Relaxed structures: Ga5AlN6

One point defect at a time was put into Ga5AlN6: Ga vacancy (site 1 of 5); Ga vacancy (site 5 of 5). The perfect cell has 24 atoms. Its lattice was held, and the atoms relaxed.

Ga5AlN6 (Pm), relaxed in r2SCAN:
{"group": "Pm", "cell": {"a": 5.481, "b": 3.166, "c": 7.754, "beta": 90.03}, "sites": [["Al", "1b", 0.8328, 0.5, 0.6665], ["Ga", "1a", 0.3336, 0, 0.6665], ["Ga", "1a", 0.6677, 0, 0.3359], ["Ga", "1a", 0.9986, 0, 0.9976], ["Ga", "1b", 0.1658, 0.5, 0.3334], ["Ga", "1b", 0.5013, 0.5, 0.0001], ["N", "1a", 0.3336, 0, 0.9171], ["N", "1a", 0.6741, 0, 0.5881], ["N", "1a", 0.9995, 0, 0.2483], ["N", "1b", 0.1593, 0.5, 0.585], ["N", "1b", 0.5007, 0.5, 0.2514], ["N", "1b", 0.8329, 0.5, 0.9101]]}

Ga5AlN6 (Pm), relaxed in HSE06:
{"group": "Pm", "cell": {"a": 5.48, "b": 3.165, "c": 7.752, "beta": 90.03}, "sites": [["Al", "1b", 0.833, 0.5, 0.6666], ["Ga", "1a", 0.3335, 0, 0.6666], ["Ga", "1a", 0.6678, 0, 0.3358], ["Ga", "1a", 0.9987, 0, 0.9975], ["Ga", "1b", 0.1657, 0.5, 0.3333], ["Ga", "1b", 0.5013, 0.5, 0.0001], ["N", "1a", 0.3337, 0, 0.9172], ["N", "1a", 0.6739, 0, 0.588], ["N", "1a", 0.9994, 0, 0.2482], ["N", "1b", 0.1594, 0.5, 0.5849], ["N", "1b", 0.5007, 0.5, 0.2515], ["N", "1b", 0.8329, 0.5, 0.9102]]}

A neutral Ga vacancy (site 1 of 5) in Ga5AlN6 (Pm), 24-atom cell, spin-polarized, relaxed in r2SCAN:
23
Lattice="-5.4814 3.1659 -0.0015 5.4814 3.1659 0.0015 -0.0022 -3.1659 -7.7536" pbc="T T T"
Ga -0.016 0 -7.752
Ga -2.738 -1.563 -7.741
Ga -2.738 1.563 -7.741
N -0.003 0 -5.818
N -2.743 1.587 -5.809
N 2.738 1.579 -5.808
N -0.006 3.166 -5.602
Ga -0.931 -1.556 -5.16
Ga -3.63 0 -5.185
Ga 1.821 0 -5.154
Ga -0.931 1.556 -5.16
N 1.787 3.166 -3.251
N 1.785 0 -3.201
N -0.882 1.58 -3.21
N 4.599 1.586 -3.208
Al -4.564 1.577 -2.614
Al 0.918 1.589 -2.613
Ga -1.834 3.166 -2.579
Ga 3.647 3.166 -2.585
N 1.007 1.738 -0.754
N 1.007 4.594 -0.754
N 3.499 3.166 -0.688
N -1.828 3.166 -0.639

A neutral Ga vacancy (site 1 of 5) in Ga5AlN6 (Pm), 24-atom cell, spin-polarized, relaxed in PBEsol:
23
Lattice="-5.4827 3.1673 -0.0019 5.4827 3.1673 0.0019 -0.0026 -3.1673 -7.7557" pbc="T T T"
Ga -2.74 -1.566 -7.741
Ga -0.015 0 -7.75
Ga -2.74 1.566 -7.741
N -0.003 0 -5.816
N -2.742 1.587 -5.808
N 2.741 1.58 -5.806
N -0.003 3.167 -5.619
Ga -0.922 -1.569 -5.167
Ga -3.643 0 -5.194
Ga 1.821 0 -5.156
Ga -0.922 1.569 -5.167
N 1.787 0 -3.202
N -0.888 1.581 -3.208
N 4.595 1.587 -3.207
N 1.788 3.167 -3.245
Al -4.569 1.58 -2.614
Al 0.914 1.587 -2.612
Ga -1.835 3.167 -2.58
Ga 3.649 3.167 -2.587
N 1.007 1.738 -0.751
N 1.007 4.597 -0.751
N 3.502 3.167 -0.69
N -1.828 3.167 -0.638

A neutral Ga vacancy (site 1 of 5) in Ga5AlN6 (Pm), 24-atom cell, spin-polarized, relaxed in HSE06:
23
Lattice="-5.4804 3.1654 -0.0015 5.4804 3.1654 0.0015 -0.0022 -3.1654 -7.752" pbc="T T T"
Ga -2.738 -1.562 -7.742
Ga -2.738 1.562 -7.742
N -0.003 0 -5.818
N -2.743 1.587 -5.81
N 2.738 1.578 -5.809
N -0.009 3.165 -5.589
Ga -0.935 -1.548 -5.153
Ga -3.622 0 -5.182
Ga 1.82 0 -5.153
Ga -0.935 1.548 -5.153
N 1.79 3.165 -3.259
N 1.786 0 -3.201
N -0.882 1.58 -3.208
N 4.599 1.586 -3.207
Al -4.56 1.572 -2.615
Al 0.921 1.593 -2.614
Ga -1.832 3.165 -2.577
Ga 3.645 3.165 -2.583
N 1.009 1.741 -0.756
N 1.009 4.59 -0.756
N 3.492 3.165 -0.688
N -1.828 3.165 -0.638
Ga -0.015 3.165 -0.002

A neutral Ga vacancy (site 5 of 5) in Ga5AlN6 (Pm), 24-atom cell, spin-polarized, relaxed in r2SCAN:
23
Lattice="-5.4814 3.1659 -0.0015 5.4814 3.1659 0.0015 -0.0022 -3.1659 -7.7536" pbc="T T T"
Ga 2.728 1.583 -7.749
N 0.088 -0.144 -5.884
N -2.91 1.583 -5.857
N 0.088 3.31 -5.884
N 2.738 1.583 -5.803
Ga 4.548 1.583 -5.151
Ga 1.836 0.02 -5.138
Ga 1.836 3.146 -5.138
N 1.791 -0.001 -3.199
N 4.604 1.583 -3.211
N 1.791 3.167 -3.199
N -0.88 1.583 -2.992
Al -4.564 1.583 -2.593
Al 0.956 1.583 -2.609
Ga 3.636 3.142 -2.581
Ga -1.846 3.19 -2.582
N 0.909 1.583 -0.744
N 0.916 4.749 -0.705
N -1.835 3.169 -0.637
N 3.646 3.162 -0.635
Ga 0.008 0.002 -0.035
Ga 2.724 1.583 0
Ga 0.008 3.164 -0.035

A neutral Ga vacancy (site 5 of 5) in Ga5AlN6 (Pm), 24-atom cell, spin-polarized, relaxed in PBEsol (doubtful):
23
Lattice="-5.4827 3.1673 -0.0019 5.4827 3.1673 0.0019 -0.0026 -3.1673 -7.7557" pbc="T T T"
Ga 2.73 1.584 -7.749
N 0.084 -0.147 -5.882
N -2.935 1.584 -5.87
N 0.084 3.314 -5.882
N 2.737 1.584 -5.803
Ga 1.831 0.02 -5.136
Ga 4.549 1.584 -5.145
Ga 1.831 3.147 -5.136
N 1.798 -0.003 -3.199
N 4.604 1.584 -3.206
N 1.798 3.171 -3.199
N -0.878 1.584 -3.011
Al -4.564 1.584 -2.591
Al 0.948 1.584 -2.621
Ga -1.835 3.178 -2.589
Ga 3.647 3.157 -2.588
N 0.909 1.584 -0.748
N 0.917 4.751 -0.697
N -1.834 3.17 -0.633
N 3.649 3.164 -0.631
Ga 0.01 0.004 -0.029
Ga 2.725 1.584 -0.004
Ga 0.01 3.163 -0.029
